LiNbRhTl (F-43m)

This crystal was built from LiNbRhIn (F-43m) by replacing In by Tl.

How was it computed?
r2SCAN: meta-GGA DFT (VASP), gave the structure
HSE06: hybrid DFT (VASP), at the r2SCAN geometry

Computing times, on virtual CPUs of a shared Intel Xeon server
Method | k-points | One run
r2SCAN (VASP) | 8×8×8 | not given
rSCAN (GPAW) | 8×8×8 | 54 s on 2 CPUs
MS-B86bl (VASP) | 8×8×8 | not given
HSE06 (VASP) | 4×4×4 | not given
HSE12s (VASP) | 4×4×4 | not given
RPA@r2SCAN (VASP) | n/a | not given
PBEsol+DMFT (w2dynamics) | 16×16×16 | not given
One run is the wall time to compute the 4-atom cell from scratch, at fixed geometry with those k-points, plus any analysis of its bands, orbitals and charges, which differs between methods. The RPA's time for a cell covers about twenty starts of its program, on the primitive cell and several k-meshes, which count as one run. DMFT's k-points and times are for primitive cells, which can have fewer atoms, and one run covers its bands and all the iterations of its loop.

Spin-orbit coupling is left out of the gap, though the crystal holds Tl. A mobility here is the drift mobility that phonons alone allow, with no impurities, defects or alloy disorder; a Hall mobility can be 0.6 to 2 times that. It is from the Boltzmann equation at the r2SCAN geometry, with bands fitted to a separate HSE06 run and spin–orbit coupling added. The phonons and couplings are PBEsol's, as the program for them takes no meta-GGA. The phonons are adjusted to match the speeds of sound and zone-centre vibrations of r2SCAN (VASP), and PBEsol's permittivity is lowered by a rule tuned to measured ones. In tests with r2SCAN the mobility was 0.7 to 1.2 times the highest measured one for the purest crystals (Si, Ge, GaAs and InP). Across 33 crystals this ratio was typically 1.3, as it was with PBEsol, and between 0.8 and 5 in four cases out of five. A change of under about 10% can be numerical. A review of the runs doubts the hole mobility at 300 K (mean over directions) from r2SCAN (VASP), as the result may have an error that comes from the set-up or the analysis.

What does the calculation predict?
Band gap (eV): r2SCAN gives 0.95, HSE06 gives 1.30
Formation energy (eV/atom): r2SCAN gives −0.223
Volume per atom (Å³): r2SCAN gives 16.06
Hole mobility at 300 K (mean over directions), in cm²/(V s): r2SCAN gives 318

In r2SCAN the gap is indirect; the valence edge is mainly Rh d and Tl p; the conduction edge is mainly Nb d. Dynamical mean-field theory (PBEsol+DMFT in w2dynamics; U = 3 eV and J = 0.48 eV on Nb d; U = 4.5 eV and J = 0.67 eV on Rh d) describes the paramagnet at 600 K. Such results depend on U and J, and a gap is typically 0.6 eV off. The paramagnet is an insulator, whose states are 73% Nb and Rh d just below the gap and 92% just above. It has a gap of about 0.7 eV and no large unscreened d moment.

What is known of its stability?
At 0 K, r2SCAN finds no imaginary vibration at the zone centre. The RPA's numerical error is about 5 meV per atom in a crystal with a clear gap and 15 in one without, or at times three times that, so it doesn't resolve smaller differences. In RPA@r2SCAN (VASP), at the r2SCAN geometry, this crystal's formation energy from the elements is −0.216 eV/atom.

Where are the atoms?
data_LiNbRhTl
_symmetry_space_group_name_H-M 'F-43m'
_symmetry_Int_Tables_number 216
_cell_length_a 6.358
_cell_length_b 6.358
_cell_length_c 6.358
_cell_angle_alpha 90
_cell_angle_beta 90
_cell_angle_gamma 90
loop_
_atom_site_label
_atom_site_fract_x
_atom_site_fract_y
_atom_site_fract_z
Li1 0 0 0
Nb1 0.25 0.25 0.25
Rh1 0 0 0.5
Tl1 0.25 0.25 0.75